Relaxed structures: Zr3Ti2Si3

The amount of Hf in Zr3Ti2Si3 was varied, by putting it in place of one Ti atom in cells of 32 and 16 atoms. In each cell the atoms and the lattice relaxed.

Hf substituting for Ti in Zr3Ti2Si3 (P63/mcm), 12.5% Hf, relaxed in r2SCAN (VASP):
{"group": "P312", "cell": {"a": 7.812, "c": 10.709}, "sites": [["Hf", "1c", "1/3", "2/3", 0], ["Si", "6l", 0.398, 0.0008, 0.3755], ["Si", "6l", 0.3981, 0.0032, 0.8717], ["Ti", "1d", "1/3", "2/3", 0.5], ["Ti", "1e", "2/3", "1/3", 0], ["Ti", "1f", "2/3", "1/3", 0.5], ["Ti", "2h", "1/3", "2/3", 0.2547], ["Ti", "2i", "2/3", "1/3", 0.2508], ["Zr", "6l", 0.0001, 0.2523, 0.6243], ["Zr", "6l", 0.0003, 0.2527, 0.1253]]}

Hf substituting for Ti in Zr3Ti2Si3 (P63/mcm), 12.5% Hf, relaxed in PBEsol (VASP):
{"group": "P312", "cell": {"a": 7.758, "c": 10.595}, "sites": [["Hf", "1c", "1/3", "2/3", 0], ["Si", "6l", 0.3992, 0.0007, 0.3755], ["Si", "6l", 0.3995, 0.0038, 0.8713], ["Ti", "1d", "1/3", "2/3", 0.5], ["Ti", "1e", "2/3", "1/3", 0], ["Ti", "1f", "2/3", "1/3", 0.5], ["Ti", "2h", "1/3", "2/3", 0.2545], ["Ti", "2i", "2/3", "1/3", 0.2511], ["Zr", "6l", 0.0005, 0.2513, 0.1252], ["Zr", "6l", 0.2506, 0, 0.6243]]}

Hf substituting for Ti in Zr3Ti2Si3 (P63/mcm), 25% Hf, relaxed in r2SCAN (VASP):
{"group": "P312", "cell": {"a": 7.832, "c": 5.378}, "sites": [["Hf", "1b", 0, 0, 0.5], ["Si", "6l", 0.3371, 0.065, 0.7555], ["Ti", "1a", 0, 0, 0], ["Ti", "1e", "2/3", "1/3", 0], ["Ti", "1f", "2/3", "1/3", 0.5], ["Zr", "6l", 0.0813, 0.4143, 0.2506]]}

Hf substituting for Ti in Zr3Ti2Si3 (P63/mcm), 25% Hf, relaxed in PBEsol (VASP):
{"group": "P312", "cell": {"a": 7.777, "c": 5.324}, "sites": [["Hf", "1f", "2/3", "1/3", 0.5], ["Si", "6l", 0.0043, 0.3996, 0.7563], ["Ti", "1c", "1/3", "2/3", 0], ["Ti", "1d", "1/3", "2/3", 0.5], ["Ti", "1e", "2/3", "1/3", 0], ["Zr", "6l", 0.2511, 0.0005, 0.251]]}
